Relaxed structures from a DFT study of interstitial P in ZnSe (F-43m)

They can include metastable forms and reference structures, such as a clean host or a free molecule. Learned potentials proposed many of the starting structures, and made any amorphous part.

A periodic cell (PSe27Zn27, charge +2, atomic moments summing to 0.6 μB), relaxed in r2SCAN:
55
Lattice="-8.4998 0 8.4998 0 8.4998 8.4998 -8.4998 8.4998 0" pbc="T T T"
Zn -5.737 5.727 0.019
P -1.727 2.082 0.627
Zn -8.506 5.749 2.821
Zn -11.324 8.503 2.841
Zn -2.946 5.721 2.89
Zn -5.873 2.931 2.951
Se -4.261 4.228 4.243
Se -7.054 7.109 4.237
Se -9.929 9.939 4.221
Zn -5.651 0.039 5.646
Zn -8.371 3.046 5.557
Zn -11.279 5.741 5.605
Zn -5.598 5.748 5.635
Zn -8.51 8.515 5.614
Zn -5.754 11.307 5.608
Zn -2.829 2.843 5.669
Zn -0.041 5.659 5.666
Zn -2.876 8.503 5.659
Se -6.962 4.288 7.055
Se -9.919 7.112 7.054
Se -4.236 7.135 7.121
Se -12.736 9.915 7.06
Se -7.139 9.925 7.064
Se -9.938 12.759 7.074
Zn -8.415 5.725 8.326
Zn -5.85 8.409 8.45
Zn -2.823 5.679 8.495
Zn -11.324 8.534 8.479
Zn -14.094 11.348 8.492
Zn -8.539 11.357 8.491
Zn -16.815 8.404 8.557
Zn -3.899 11.304 8.577
Se -9.769 4.227 9.825
Se -7.172 7.027 9.936
Se -12.729 7.078 9.877
Se -15.472 9.912 9.927
Se -9.936 9.935 9.901
Se -12.729 12.775 9.912
Se -7.14 12.789 9.903
Se -9.921 15.626 9.884
Se -4.65 9.738 10.147
Zn -5.655 5.681 11.301
Zn -8.561 8.52 11.299
Zn -11.323 11.367 11.31
Zn -14.088 8.495 11.362
Zn -16.871 11.28 11.404
Se -9.94 7.079 12.748
Se -15.584 12.795 12.739
Se -9.916 12.8 12.71
Se -12.768 15.587 12.736
Se -7.17 9.887 12.777
Se -12.715 9.958 12.767
Se -9.633 9.957 15.511
Se -12.889 12.856 15.461
Se -15.565 15.567 15.514
